Computed properties of BaCaH2N2 (I41md)

BaCaH2N2 was derived from SrHN (I4mm) by replacing Sr by Ba, then replacing 50% of the Ba by Ca in an ordered pattern.

How was it computed?
The geometry is from r2SCAN (our DFT code, 500 eV cutoff) under symmetry constraints. Single-point runs followed with the hybrid HSE06 (Quantum ESPRESSO).

Computing times, on virtual CPUs of a shared AMD EPYC server
Method | k-points | One run
r2SCAN (our DFT code) | 4×4×4 | 23 s on 1 CPU
TPSS (VASP) | 4×4×4 | not given
TASK (VASP) | 4×4×4 | not given
HSE06 (Quantum ESPRESSO) | 3×3×3 | not given
PBE0 (our DFT code) | 3×3×3 | 38 s on 1 CPU
RPA@r2SCAN (VASP) | n/a | not given
One run is the wall time to compute the 12-atom cell from scratch, at fixed geometry with those k-points, plus any analysis of its bands, orbitals and charges, which differs between methods. The RPA's time for a cell covers about twenty starts of its program, on the primitive cell and several k-meshes, which count as one run.

A machine-learned potential finds that this structure, once disturbed, distorts and gains at least 61 meV per atom.

Where are the atoms?
The crystal is tetragonal (I41md). Its primitive cell in extended XYZ format, in Å:
12
Lattice="3.8111 -3.8111 0 -3.8111 -3.8111 0 -3.8111 0 -6.0718" pbc="T T T"
H 0 -3.811 -2.391
H -1.906 -5.717 -5.841
H -3.811 -3.811 -2.805
H -1.906 -1.906 -5.427
N 0 -3.811 -3.422
N -1.906 -1.906 -0.801
N -3.811 -3.811 -3.836
N -1.906 -5.717 -0.386
Ba 0 -3.811 -5.966
Ba -1.906 -5.717 -2.93
Ca -1.906 -1.906 -3.063
Ca 0 -3.811 -0.027

What is known of its stability?
At 0 K, r2SCAN finds it unstable, with imaginary vibration at the zone centre (down to 110i cm⁻¹). The RPA's numerical error is about 5 meV per atom in a crystal with a clear gap and 15 in one without, or at times three times that, so it doesn't resolve smaller differences. In RPA@r2SCAN (VASP), at the r2SCAN geometry, this crystal's formation energy from the elements is −0.652 eV/atom.

What does the calculation predict?
Method | Band gap (eV) | Formation energy (eV/atom) | Volume per atom (Å³) | Harmonic-mean electron mass (m_e)
r2SCAN | 1.94 | −0.745 | 14.70 | 0.337
HSE06 | 2.54 | n/a | n/a | n/a

In r2SCAN the gap is direct in this ordered cell; the valence edge is mainly N p. PBE0 typically makes a semiconductor's gap 0.5 eV too wide. The hybrid PBE0 in our DFT code disagrees on the band gap, giving 3.33 eV. TASK in the program VASP disagrees on the harmonic-mean electron mass, giving 0.447 m_e.